Relaxed structures: Ga3AlP4

In Ga3AlP4, one Al atom in 6 (site 1 of 2) was replaced by Ni, In or Pb. All runs used one cell of 48 atoms, in which the atoms and the lattice relaxed.

Ga3AlP4 (P3m1), relaxed in r2SCAN+rVV10:
{"group": "P3m1", "cell": {"a": 3.838, "c": 25.316}, "sites": [["Al", "1b", "1/3", "2/3", 0.6249], ["Al", "1c", "2/3", "1/3", 0.2497], ["Ga", "1b", "1/3", "2/3", 0.1248], ["Ga", "1b", "1/3", "2/3", 0.3752], ["Ga", "1b", "1/3", "2/3", 0.8752], ["Ga", "1c", "2/3", "1/3", 0.5], ["Ga", "1c", "2/3", "1/3", 0.7505], ["Ga", "1c", "2/3", "1/3", 0.9999], ["P", "1b", "1/3", "2/3", 0.2182], ["P", "1b", "1/3", "2/3", 0.4685], ["P", "1b", "1/3", "2/3", 0.7187], ["P", "1b", "1/3", "2/3", 0.9685], ["P", "1c", "2/3", "1/3", 0.0933], ["P", "1c", "2/3", "1/3", 0.3435], ["P", "1c", "2/3", "1/3", 0.5934], ["P", "1c", "2/3", "1/3", 0.8438]]}

Ni substituting for Al (site 1 of 2) in Ga3AlP4 (P3m1), 1 in 6, spin-polarized, relaxed in r2SCAN:
{"group": "P31m", "cell": {"a": 6.649, "c": 25.316}, "sites": [["Al", "2b", "1/3", "2/3", 0.2496], ["Al", "3c", 0, 0.3336, 0.6245], ["Ga", "1a", 0, 0, 0.0003], ["Ga", "1a", 0, 0, 0.4997], ["Ga", "1a", 0, 0, 0.7504], ["Ga", "2b", "1/3", "2/3", 0.001], ["Ga", "2b", "1/3", "2/3", 0.4989], ["Ga", "2b", "1/3", "2/3", 0.7504], ["Ga", "3c", 0, 0.3307, 0.3738], ["Ga", "3c", 0, 0.3313, 0.1264], ["Ga", "3c", 0, 0.3336, 0.8755], ["Ni", "1a", 0, 0, 0.2499], ["P", "1a", 0, 0, 0.0934], ["P", "1a", 0, 0, 0.3395], ["P", "1a", 0, 0, 0.5932], ["P", "1a", 0, 0, 0.844], ["P", "2b", "1/3", "2/3", 0.0948], ["P", "2b", "1/3", "2/3", 0.343], ["P", "2b", "1/3", "2/3", 0.5927], ["P", "2b", "1/3", "2/3", 0.8439], ["P", "3c", 0, 0.3209, 0.2197], ["P", "3c", 0, 0.3322, 0.4676], ["P", "3c", 0, 0.3334, 0.7185], ["P", "3c", 0, 0.3338, 0.9691]]}

Ni substituting for Al (site 1 of 2) in Ga3AlP4 (P3m1), 1 in 6, spin-polarized, relaxed in PBEsol (doubtful):
{"group": "P31m", "cell": {"a": 6.632, "c": 25.189}, "sites": [["Al", "2b", "1/3", "2/3", 0.2487], ["Al", "3c", 0, 0.334, 0.6242], ["Ga", "1a", 0, 0, 0.0007], ["Ga", "1a", 0, 0, 0.4994], ["Ga", "1a", 0, 0, 0.7504], ["Ga", "2b", "1/3", "2/3", 0.0019], ["Ga", "2b", "1/3", "2/3", 0.498], ["Ga", "2b", "1/3", "2/3", 0.7504], ["Ga", "3c", 0, 0.3284, 0.3727], ["Ga", "3c", 0, 0.3304, 0.1275], ["Ga", "3c", 0, 0.3338, 0.8759], ["Ni", "1a", 0, 0, 0.2491], ["P", "1a", 0, 0, 0.0938], ["P", "1a", 0, 0, 0.3364], ["P", "1a", 0, 0, 0.593], ["P", "1a", 0, 0, 0.8444], ["P", "2b", "1/3", "2/3", 0.0959], ["P", "2b", "1/3", "2/3", 0.3426], ["P", "2b", "1/3", "2/3", 0.592], ["P", "2b", "1/3", "2/3", 0.8442], ["P", "3c", 0, 0.3126, 0.2211], ["P", "3c", 0, 0.3314, 0.4668], ["P", "3c", 0, 0.3335, 0.7185], ["P", "3c", 0, 0.3341, 0.9697]]}

Ni substituting for Al (site 1 of 2) in Ga3AlP4 (P3m1), 1 in 6, spin-polarized, relaxed in r2SCAN+rVV10:
{"group": "P31m", "cell": {"a": 6.631, "c": 25.259}, "sites": [["Al", "2b", "1/3", "2/3", 0.2495], ["Al", "3c", 0, 0.3337, 0.6245], ["Ga", "1a", 0, 0, 0.0003], ["Ga", "1a", 0, 0, 0.4997], ["Ga", "1a", 0, 0, 0.7505], ["Ga", "2b", "1/3", "2/3", 0.001], ["Ga", "2b", "1/3", "2/3", 0.4989], ["Ga", "2b", "1/3", "2/3", 0.7505], ["Ga", "3c", 0, 0.3306, 0.3738], ["Ga", "3c", 0, 0.3313, 0.1264], ["Ga", "3c", 0, 0.3337, 0.8756], ["Ni", "1a", 0, 0, 0.2499], ["P", "1a", 0, 0, 0.0934], ["P", "1a", 0, 0, 0.3394], ["P", "1a", 0, 0, 0.5931], ["P", "1a", 0, 0, 0.8441], ["P", "2b", "1/3", "2/3", 0.0947], ["P", "2b", "1/3", "2/3", 0.343], ["P", "2b", "1/3", "2/3", 0.5926], ["P", "2b", "1/3", "2/3", 0.8439], ["P", "3c", 0, 0.3204, 0.2196], ["P", "3c", 0, 0.3321, 0.4675], ["P", "3c", 0, 0.3334, 0.7185], ["P", "3c", 0, 0.3338, 0.9691]]}

In substituting for Al (site 1 of 2) in Ga3AlP4 (P3m1), 1 in 6, relaxed in r2SCAN:
{"group": "P31m", "cell": {"a": 6.685, "c": 25.461}, "sites": [["Al", "2b", "1/3", "2/3", 0.2497], ["Al", "3c", 0, 0.3329, 0.6255], ["Ga", "1a", 0, 0, 0.5005], ["Ga", "1a", 0, 0, 0.7503], ["Ga", "1a", 0, 0, 0.9997], ["Ga", "2b", "1/3", "2/3", 0.5016], ["Ga", "2b", "1/3", "2/3", 0.7504], ["Ga", "2b", "1/3", "2/3", 0.9984], ["Ga", "3c", 0, 0.3329, 0.8746], ["Ga", "3c", 0, 0.3364, 0.3769], ["Ga", "3c", 0, 0.3364, 0.1231], ["In", "1a", 0, 0, 0.2501], ["P", "1a", 0, 0, 0.0933], ["P", "1a", 0, 0, 0.3492], ["P", "1a", 0, 0, 0.5939], ["P", "1a", 0, 0, 0.8433], ["P", "2b", "1/3", "2/3", 0.0912], ["P", "2b", "1/3", "2/3", 0.3438], ["P", "2b", "1/3", "2/3", 0.5946], ["P", "2b", "1/3", "2/3", 0.8435], ["P", "3c", 0, 0.3325, 0.9677], ["P", "3c", 0, 0.3332, 0.7189], ["P", "3c", 0, 0.3351, 0.47], ["P", "3c", 0, 0.3519, 0.2159]]}

In substituting for Al (site 1 of 2) in Ga3AlP4 (P3m1), 1 in 6, relaxed in PBEsol:
{"group": "P31m", "cell": {"a": 6.669, "c": 25.391}, "sites": [["Al", "2b", "1/3", "2/3", 0.2498], ["Al", "3c", 0, 0.3328, 0.6255], ["Ga", "1a", 0, 0, 0.5003], ["Ga", "1a", 0, 0, 0.7504], ["Ga", "1a", 0, 0, 0.9997], ["Ga", "2b", "1/3", "2/3", 0.5015], ["Ga", "2b", "1/3", "2/3", 0.7504], ["Ga", "2b", "1/3", "2/3", 0.9983], ["Ga", "3c", 0, 0.3329, 0.8746], ["Ga", "3c", 0, 0.3362, 0.123], ["Ga", "3c", 0, 0.3364, 0.3769], ["In", "1a", 0, 0, 0.2501], ["P", "1a", 0, 0, 0.0933], ["P", "1a", 0, 0, 0.3491], ["P", "1a", 0, 0, 0.5937], ["P", "1a", 0, 0, 0.8434], ["P", "2b", "1/3", "2/3", 0.0912], ["P", "2b", "1/3", "2/3", 0.3439], ["P", "2b", "1/3", "2/3", 0.5945], ["P", "2b", "1/3", "2/3", 0.8436], ["P", "3c", 0, 0.3325, 0.9677], ["P", "3c", 0, 0.3332, 0.7191], ["P", "3c", 0, 0.3351, 0.47], ["P", "3c", 0, 0.3513, 0.2158]]}

In substituting for Al (site 1 of 2) in Ga3AlP4 (P3m1), 1 in 6, relaxed in r2SCAN+rVV10:
{"group": "P31m", "cell": {"a": 6.667, "c": 25.403}, "sites": [["Al", "2b", "1/3", "2/3", 0.2498], ["Al", "3c", 0, 0.3328, 0.6255], ["Ga", "1a", 0, 0, 0.5004], ["Ga", "1a", 0, 0, 0.7504], ["Ga", "1a", 0, 0, 0.9997], ["Ga", "2b", "1/3", "2/3", 0.5015], ["Ga", "2b", "1/3", "2/3", 0.7505], ["Ga", "2b", "1/3", "2/3", 0.9984], ["Ga", "3c", 0, 0.3329, 0.8746], ["Ga", "3c", 0, 0.3363, 0.123], ["Ga", "3c", 0, 0.3364, 0.3769], ["In", "1a", 0, 0, 0.2501], ["P", "1a", 0, 0, 0.0933], ["P", "1a", 0, 0, 0.3492], ["P", "1a", 0, 0, 0.5938], ["P", "1a", 0, 0, 0.8434], ["P", "2b", "1/3", "2/3", 0.0912], ["P", "2b", "1/3", "2/3", 0.3438], ["P", "2b", "1/3", "2/3", 0.5945], ["P", "2b", "1/3", "2/3", 0.8435], ["P", "3c", 0, 0.3325, 0.9677], ["P", "3c", 0, 0.3332, 0.719], ["P", "3c", 0, 0.3351, 0.47], ["P", "3c", 0, 0.3519, 0.2158]]}

Pb substituting for Al (site 1 of 2) in Ga3AlP4 (P3m1), 1 in 6, spin-polarized, relaxed in r2SCAN:
{"group": "P31m", "cell": {"a": 6.706, "c": 25.5}, "sites": [["Al", "2b", "1/3", "2/3", 0.251], ["Al", "3c", 0, 0.3328, 0.6259], ["Ga", "1a", 0, 0, 0.0004], ["Ga", "1a", 0, 0, 0.501], ["Ga", "1a", 0, 0, 0.7503], ["Ga", "2b", "1/3", "2/3", 0.5024], ["Ga", "2b", "1/3", "2/3", 0.7505], ["Ga", "2b", "1/3", "2/3", 0.9972], ["Ga", "3c", 0, 0.3323, 0.8743], ["Ga", "3c", 0, 0.3367, 0.3779], ["Ga", "3c", 0, 0.3411, 0.1218], ["P", "1a", 0, 0, 0.0946], ["P", "1a", 0, 0, 0.3515], ["P", "1a", 0, 0, 0.5944], ["P", "1a", 0, 0, 0.8431], ["P", "2b", "1/3", "2/3", 0.0897], ["P", "2b", "1/3", "2/3", 0.3447], ["P", "2b", "1/3", "2/3", 0.5953], ["P", "2b", "1/3", "2/3", 0.8436], ["P", "3c", 0, 0.3315, 0.9673], ["P", "3c", 0, 0.3333, 0.7192], ["P", "3c", 0, 0.3357, 0.471], ["P", "3c", 0, 0.3773, 0.2139], ["Pb", "1a", 0, 0, 0.2461]]}

Pb substituting for Al (site 1 of 2) in Ga3AlP4 (P3m1), 1 in 6, spin-polarized, relaxed in PBEsol:
{"group": "P31m", "cell": {"a": 6.689, "c": 25.426}, "sites": [["Al", "2b", "1/3", "2/3", 0.2513], ["Al", "3c", 0, 0.3327, 0.6259], ["Ga", "1a", 0, 0, 0.0005], ["Ga", "1a", 0, 0, 0.5008], ["Ga", "1a", 0, 0, 0.7503], ["Ga", "2b", "1/3", "2/3", 0.5024], ["Ga", "2b", "1/3", "2/3", 0.7506], ["Ga", "2b", "1/3", "2/3", 0.9971], ["Ga", "3c", 0, 0.3322, 0.8743], ["Ga", "3c", 0, 0.3363, 0.3779], ["Ga", "3c", 0, 0.3409, 0.1217], ["P", "1a", 0, 0, 0.0947], ["P", "1a", 0, 0, 0.3511], ["P", "1a", 0, 0, 0.5942], ["P", "1a", 0, 0, 0.8431], ["P", "2b", "1/3", "2/3", 0.0897], ["P", "2b", "1/3", "2/3", 0.345], ["P", "2b", "1/3", "2/3", 0.5952], ["P", "2b", "1/3", "2/3", 0.8437], ["P", "3c", 0, 0.3313, 0.9674], ["P", "3c", 0, 0.3334, 0.7193], ["P", "3c", 0, 0.3355, 0.4709], ["P", "3c", 0, 0.3771, 0.2137], ["Pb", "1a", 0, 0, 0.2457]]}

Pb substituting for Al (site 1 of 2) in Ga3AlP4 (P3m1), 1 in 6, spin-polarized, relaxed in r2SCAN+rVV10:
{"group": "P31m", "cell": {"a": 6.687, "c": 25.437}, "sites": [["Al", "2b", "1/3", "2/3", 0.2511], ["Al", "3c", 0, 0.3328, 0.6259], ["Ga", "1a", 0, 0, 0.0005], ["Ga", "1a", 0, 0, 0.5009], ["Ga", "1a", 0, 0, 0.7503], ["Ga", "2b", "1/3", "2/3", 0.5024], ["Ga", "2b", "1/3", "2/3", 0.7506], ["Ga", "2b", "1/3", "2/3", 0.9972], ["Ga", "3c", 0, 0.3322, 0.8744], ["Ga", "3c", 0, 0.3365, 0.3779], ["Ga", "3c", 0, 0.3411, 0.1218], ["P", "1a", 0, 0, 0.0947], ["P", "1a", 0, 0, 0.3513], ["P", "1a", 0, 0, 0.5943], ["P", "1a", 0, 0, 0.8431], ["P", "2b", "1/3", "2/3", 0.0897], ["P", "2b", "1/3", "2/3", 0.3448], ["P", "2b", "1/3", "2/3", 0.5952], ["P", "2b", "1/3", "2/3", 0.8436], ["P", "3c", 0, 0.3314, 0.9674], ["P", "3c", 0, 0.3334, 0.7193], ["P", "3c", 0, 0.3356, 0.4709], ["P", "3c", 0, 0.3775, 0.2138], ["Pb", "1a", 0, 0, 0.2459]]}
